Relaxed structures: Co

The outermost plane of Co on both faces of a (111) film of Co was replaced by Ni, Rh or Pd. The film has 4 atoms in its cell. They relaxed, at the in-plane lattice that an earlier step gave it.

A (111) film of Co, about 8 Å thick, with Pd for the outermost Co, spin-polarized, relaxed in PBE (VASP):
4
Lattice="2.4955 0 0 -1.2478 2.1612 0 0 0 19.0222" pbc="T T F"
Pd 1.248 0.72 6.277
Co 0 1.441 8.539
Co 0 0 10.483
Pd 1.248 0.72 12.745
